Relaxed structures: ScPb2NbO6

In ScPb2NbO6, every Sc atom was replaced by Al, La or Bi. Each began in the structure of ScPb2NbO6, and the atoms and the lattice relaxed within its symmetry.

AlPb2NbO6 (Pmm2), relaxed in PBE (Quantum ESPRESSO):
{"group": "Pmm2", "cell": {"a": 3.957, "b": 7.883, "c": 4.062}, "sites": [["Al", "1d", 0.5, 0.5, 0.449], ["Nb", "1c", 0.5, 0, 0.4379], ["O", "1a", 0, 0, 0.4947], ["O", "1b", 0, 0.5, 0.4824], ["O", "1c", 0.5, 0, 0.9786], ["O", "1d", 0.5, 0.5, 0.9749], ["O", "2h", 0.5, 0.2527, 0.4812], ["Pb", "2g", 0, 0.2826, 0.9198]]}

LaPb2NbO6 (Pmm2), unstable to distortion according to a learned potential, relaxed in PBE (Quantum ESPRESSO):
{"group": "Pmm2", "cell": {"a": 4.002, "b": 8.07, "c": 5.652}, "sites": [["La", "1d", 0.5, 0.5, 0.3556], ["Nb", "1c", 0.5, 0, 0.4233], ["O", "1a", 0, 0, 0.5032], ["O", "1b", 0, 0.5, 0.5538], ["O", "1c", 0.5, 0, 0.1087], ["O", "1d", 0.5, 0.5, 0.9605], ["O", "2h", 0.5, 0.2277, 0.5477], ["Pb", "2g", 0, 0.2755, 0.8095]]}

BiPb2NbO6 (Pmm2), unstable to distortion according to a learned potential, relaxed in PBE (Quantum ESPRESSO):
{"group": "Pmm2", "cell": {"a": 3.955, "b": 8.047, "c": 5.568}, "sites": [["Bi", "1d", 0.5, 0.5, 0.3639], ["Nb", "1c", 0.5, 0, 0.4155], ["O", "1a", 0, 0, 0.5025], ["O", "1b", 0, 0.5, 0.5591], ["O", "1c", 0.5, 0, 0.0956], ["O", "1d", 0.5, 0.5, 0.9625], ["O", "2h", 0.5, 0.2295, 0.5403], ["Pb", "2g", 0, 0.2736, 0.8199]]}

AlPb2NbO6 (Pmm2), held on the lattice of ScPb2NbO6, relaxed in PBE (Quantum ESPRESSO):
{"group": "Pmm2", "cell": {"a": 4.014, "b": 8.097, "c": 4.441}, "sites": [["Al", "1d", 0.5, 0.5, 0.4123], ["Nb", "1c", 0.5, 0, 0.4278], ["O", "1a", 0, 0, 0.5098], ["O", "1b", 0, 0.5, 0.5016], ["O", "1c", 0.5, 0, 0.0235], ["O", "1d", 0.5, 0.5, 0.0053], ["O", "2h", 0.5, 0.2506, 0.5017], ["Pb", "2g", 0, 0.2849, 0.868]]}
